Relaxed structures: Ni2InSb

In Ni2InSb, every Sb atom was replaced by Sn or Bi. Each began in the structure of Ni2InSb, and the atoms and the lattice relaxed within its symmetry.

Ni2InBi (Immm), held on the lattice of Ni2InSb, relaxed in PBE (VASP):
{"group": "Immm", "cell": {"a": 4.427, "b": 4.696, "c": 6.352}, "sites": [["Bi", "2a", 0, 0, 0], ["In", "2c", 0, 0, 0.5], ["Ni", "4j", 0, 0.5, 0.2458]]}
